Crystal record: WRu3N4 (Pmm2)

WRu3N4 was derived from WMo3N4 (Pmm2; itself made from MoN by substitution) by replacing Mo by Ru.

Our DFT code relaxed the cell in r2SCAN, with our DFT code's soft PAW datasets, plane waves to 500 eV, Gaussian smearing of 0.1 eV. That geometry also served for the hybrid HSE06 (our DFT code). A copy was also relaxed with PBEsol (our DFT code) and the machine-learned potential MACE-MPA-0.

Computing times, on virtual CPUs of a shared AMD EPYC server
Method | k-points | One run
r2SCAN (our DFT code) | 14×7×8 | 1.7 min on 1 CPU
PBEsol (our DFT code) | 14×7×8 | 73 s on 1 CPU
mBEEF (VASP) | 14×7×8 | not given
MS2 (VASP) | 14×7×8 | not given
HSE06 (our DFT code) | 11×6×7 | 77 s on 4 CPUs
MACE-MPA-0 | n/a | under 1 s on 1 CPU
PBEsol+DMFT (w2dynamics) | 12×8×6 | not given
One run is the wall time to compute the 8-atom cell from scratch, at fixed geometry with those k-points, plus any analysis of its bands, orbitals and charges, which differs between methods. DMFT's k-points and times are for primitive cells, which can have fewer atoms, and one run covers its bands and all the iterations of its loop.

A machine-learned potential finds that this structure, once disturbed, distorts and gains at least 105 meV per atom. HSE06 tends to make a metal's bands too wide and its moments too large, so a GGA is often nearer to measurement. The density of states is a broadened average over interpolated bands, and can be 20% or more from the value at the Fermi level itself.

{"space_group": "Pmm2 (No. 25)", "abc_angstrom": [2.744, 5.856, 5.054], "angles": [90, 90, 90], "sites": [["N", "2g", 0, 0.2195, 0.3742], ["N", "2h", 0.5, 0.2255, 0.8566], ["Ru", "1a", 0, 0, 0.0537], ["Ru", "1b", 0, 0.5, 0.8887], ["Ru", "1d", 0.5, 0.5, 0.3803], ["W", "1c", 0.5, 0, 0.5492]]}

Method | Formation energy (eV/atom) | Volume per atom (Å³) | Density of states at E_F (states/eV per atom) | Highest phonon at Γ (cm⁻¹)
r2SCAN | 0.280 | 10.15 | 0.60 | n/a
HSE06 | n/a | n/a | 0.44 | n/a
PBEsol | 0.221 | 9.97 | 0.62 | 712
MACE-MPA-0 | 0.235 | 10.15 | n/a | 567

It has no band gap in r2SCAN, and the states at the Fermi level are mainly Ru d. It has none in HSE06 either. Dynamical mean-field theory (PBEsol+DMFT in w2dynamics; U = 4.8 eV and J = 0.62 eV on Ru d; a static U of 6 eV on N p) describes the paramagnet at 600 K. Such results depend on U and J, and some true Mott insulators stay metals. The paramagnet is a Fermi liquid. It has a mass enhancement of 1.2 and no large unscreened d moment.

At 0 K, PBEsol finds it unstable, with imaginary vibration at the zone centre (down to 113i cm⁻¹). In r2SCAN it is unstable against its elements.